Relaxed structures: Ga3Al2AsSb4

Shear strain was applied to Ga3Al2AsSb4 between [100] and [001]. The strain is the decrease of the right angle between them, in hundredths of a radian. Indices refer to the conventional cell of the ordered crystal (Imm2). On the tetragonal axes of the simpler crystal in which Al and Ga aren't told apart, [001] is of the type <001> and [100] is of the type <100>. Only the atoms relaxed in the strained cells.

Ga3Al2AsSb4 (Imm2), +2.25% shear strain between [100] and [001], relaxed in PBEsol (VASP):
{"group": "Cm", "cell": {"a": 30.368, "b": 4.284, "c": 4.282, "beta": 96.81}, "sites": [["Al", "2a", 0.1994, 0, 0.2016], ["Al", "2a", 0.3034, 0.5, 0.8081], ["As", "2a", 0.4505, 0, 0.9501], ["Ga", "2a", 0.0964, 0.5, 0.5977], ["Ga", "2a", 0.4062, 0, 0.4094], ["Ga", "2a", 0.4947, 0.5, 0.9948], ["Sb", "2a", 0.0456, 0, 0.5411], ["Sb", "2a", 0.1475, 0.5, 0.1438], ["Sb", "2a", 0.2514, 0, 0.7484], ["Sb", "2a", 0.3552, 0.5, 0.3549]]}

Ga3Al2AsSb4 (Imm2), +4.5% shear strain between [100] and [001], relaxed in PBEsol (VASP):
{"group": "Cm", "cell": {"a": 30.278, "b": 4.284, "c": 4.283, "beta": 95.55}, "sites": [["Al", "2a", 0.1993, 0, 0.2035], ["Al", "2a", 0.3033, 0.5, 0.8129], ["As", "2a", 0.4505, 0, 0.9503], ["Ga", "2a", 0.0963, 0.5, 0.5984], ["Ga", "2a", 0.4061, 0, 0.4135], ["Ga", "2a", 0.4946, 0.5, 0.9952], ["Sb", "2a", 0.0456, 0, 0.5367], ["Sb", "2a", 0.1476, 0.5, 0.1396], ["Sb", "2a", 0.2514, 0, 0.7452], ["Sb", "2a", 0.3552, 0.5, 0.3547]]}

Ga3Al2AsSb4 (Imm2), +6.75% shear strain between [100] and [001], relaxed in PBEsol (VASP):
{"group": "Cm", "cell": {"a": 30.192, "b": 4.284, "c": 4.284, "beta": 94.27}, "sites": [["Al", "2a", 0.1968, 0, 0.1824], ["Al", "2a", 0.3007, 0.5, 0.7944], ["As", "2a", 0.0495, 0.5, 0.0495], ["Ga", "2a", 0.0054, 0, 0.0046], ["Ga", "2a", 0.0939, 0.5, 0.5824], ["Ga", "2a", 0.4037, 0, 0.4009], ["Sb", "2a", 0.1448, 0, 0.6456], ["Sb", "2a", 0.2485, 0.5, 0.2579], ["Sb", "2a", 0.3523, 0, 0.8646], ["Sb", "2a", 0.4543, 0.5, 0.4677]]}
